Relaxed structures: ZnSiN2

The amount of Br in ZnSiN2 was varied, by putting it in place of one N atom (site 1 of 2) in cells of 32 and 16 atoms. In each cell the atoms and the lattice relaxed.

Br substituting for N (site 1 of 2) in ZnSiN2 (Pna21), 6.25% Br, relaxed in HSE06 (doubtful: the cells may differ in a second way, such as a distortion that only some of them made, so their differences needn't come from the stated change):
32
Lattice="-5.3707 -0.0991 5.159 5.3161 -0.0241 5.102 0.0173 6.3149 5.054" pbc="T T T"
N 0.774 1.188 1.895
Si -0.624 1.574 2.88
N -3.034 0.506 4.342
N 2.361 0.599 4.277
N -0.327 2.47 4.408
Zn 0.442 0.683 5.14
Zn -2.258 2.291 5.122
Zn 3.143 2.327 5.12
Si 0.359 3.932 5.09
N 0.274 3.799 6.86
N 0.59 0.933 7.179
N -2.026 2.126 7.187
N 3.185 2.113 7.156
Zn 2.275 3.918 7.521
Si -0.343 2.334 7.599
Si 2.287 0.675 7.676
Si -3.065 0.757 7.669
Zn -0.567 5.556 7.651
Zn -2.792 3.874 7.815
N -0.318 2.449 9.354
N 2.073 4.063 9.592
N 4.711 5.334 9.727
N -3.289 4.018 9.801
N -0.657 5.218 9.757
Si 0.387 3.903 9.876
Si 2.998 5.474 10.141
Zn 0.428 0.712 10.249
Si -2.326 5.442 10.233
N 2.794 5.55 11.864
N -2.379 5.643 11.975
Br 0.243 3.758 12.139
Zn -0.6 5.82 12.936

Br substituting for N (site 1 of 2) in ZnSiN2 (Pna21), 6.25% Br, relaxed in PBEsol (doubtful: the cells may differ in a second way, such as a distortion that only some of them made, so their differences needn't come from the stated change):
32
Lattice="-5.3447 -0.0789 5.1668 5.2978 -0.0188 5.1175 0.0124 6.2958 5.0809" pbc="T T T"
N 0.698 1.048 1.945
Si -0.686 1.595 2.911
N 2.346 0.617 4.299
N -3.052 0.543 4.381
N -0.331 2.464 4.438
Zn -2.257 2.297 5.148
Zn 3.127 2.335 5.133
Si 0.369 3.933 5.106
Zn 0.46 0.71 5.181
N 0.279 3.804 6.881
N 3.152 2.169 7.144
N 0.598 0.93 7.199
N -2.046 2.14 7.192
Zn 2.259 3.926 7.549
Si -0.348 2.332 7.617
Si 2.322 0.693 7.716
Si -3.06 0.755 7.697
Zn -0.537 5.554 7.656
Zn -2.758 3.892 7.845
N -0.334 2.454 9.382
N 2.086 4.046 9.609
N 4.702 5.336 9.747
N -3.254 4.031 9.809
N -0.62 5.268 9.771
Si 0.393 3.913 9.897
Si 2.99 5.468 10.176
Zn 0.406 0.735 10.284
Si -2.303 5.46 10.268
N 2.797 5.54 11.902
N -2.347 5.633 12.021
Br 0.265 3.725 12.172
Zn -0.573 5.801 12.976

Br substituting for N (site 1 of 2) in ZnSiN2 (Pna21), 6.25% Br, relaxed in r2SCAN (doubtful: the cells may differ in a second way, such as a distortion that only some of them made, so their differences needn't come from the stated change):
32
Lattice="-5.3614 -0.0968 5.1676 5.306 -0.0243 5.1095 0.0155 6.3046 5.0631" pbc="T T T"
N 0.749 1.136 1.909
Si -0.643 1.575 2.891
N 2.353 0.602 4.285
N -3.042 0.512 4.358
N -0.332 2.464 4.419
Zn -2.261 2.29 5.136
Zn 3.132 2.325 5.128
Si 0.36 3.927 5.099
Zn 0.441 0.688 5.156
N 0.273 3.796 6.869
N 0.59 0.929 7.189
N -2.034 2.125 7.194
N 3.172 2.126 7.156
Zn 2.271 3.916 7.532
Si -0.347 2.329 7.611
Si 2.297 0.676 7.694
Si -3.064 0.75 7.685
Zn -0.558 5.556 7.658
Zn -2.773 3.878 7.831
N -0.325 2.446 9.368
N 2.073 4.052 9.599
N 4.702 5.327 9.737
N -3.279 4.014 9.811
N -0.648 5.225 9.769
Si 0.386 3.9 9.89
Si 2.991 5.466 10.155
Zn 0.415 0.714 10.266
Si -2.321 5.439 10.252
N 2.791 5.54 11.878
N -2.368 5.632 11.997
Br 0.256 3.749 12.158
Zn -0.59 5.808 12.962

Br substituting for N (site 1 of 2) in ZnSiN2 (Pna21), 12.5% Br, relaxed in HSE06 (doubtful: the cells may differ in a second way, such as a distortion that only some of them made, so their differences needn't come from the stated change):
16
Lattice="-0.0983 -0.2422 5.3843 5.3136 0.0039 -0.1028 0.0043 6.4183 -0.2998" pbc="T T T"
Zn 3.065 2.335 -0.012
Zn 0.434 0.714 0.14
Br 0.396 4.033 1.36
N 2.923 5.764 1.453
N 0.542 0.938 2.227
N 3.2 2.067 2.156
Zn 2.579 3.946 2.529
Zn 4.696 5.851 2.464
Si 2.202 0.683 2.692
Si 4.826 2.168 2.874
Si 0.245 3.711 4.421
N 4.572 5.232 4.381
N 2.224 0.364 4.479
N 2.033 3.944 4.477
N 4.809 2.067 4.634
Si 2.913 5.378 5.011

Br substituting for N (site 1 of 2) in ZnSiN2 (Pna21), 12.5% Br, relaxed in PBEsol (doubtful: the cells may differ in a second way, such as a distortion that only some of them made, so their differences needn't come from the stated change):
16
Lattice="-0.0966 -0.2298 5.3775 5.3107 0.0027 -0.1011 0.003 6.3823 -0.2864" pbc="T T T"
Zn 3.056 2.332 0
Zn 0.439 0.716 0.142
Br 0.398 3.998 1.371
N 2.927 5.72 1.479
N 3.184 2.07 2.131
N 0.533 0.923 2.209
Zn 2.586 3.936 2.536
Zn 4.692 5.815 2.483
Si 2.196 0.684 2.695
Si 4.813 2.163 2.858
Si 0.254 3.703 4.424
N 4.586 5.233 4.395
N 2.211 0.383 4.486
N 2.053 3.913 4.482
N 4.793 2.057 4.629
Si 2.92 5.362 5.026

Br substituting for N (site 1 of 2) in ZnSiN2 (Pna21), 12.5% Br, relaxed in r2SCAN (doubtful: the cells may differ in a second way, such as a distortion that only some of them made, so their differences needn't come from the stated change):
16
Lattice="-0.0978 -0.2441 5.3857 5.3147 0.0043 -0.1023 0.0047 6.4106 -0.3025" pbc="T T T"
Zn 3.063 2.331 -0.005
Zn 0.434 0.715 0.14
Br 0.401 4.027 1.363
N 2.929 5.755 1.453
N 0.539 0.932 2.223
N 3.197 2.068 2.151
Zn 2.586 3.945 2.523
Zn 4.698 5.843 2.466
Si 2.201 0.682 2.693
Si 4.824 2.164 2.873
Si 0.249 3.703 4.423
N 4.579 5.229 4.379
N 2.219 0.365 4.482
N 2.04 3.933 4.472
N 4.801 2.056 4.635
Si 2.917 5.371 5.009
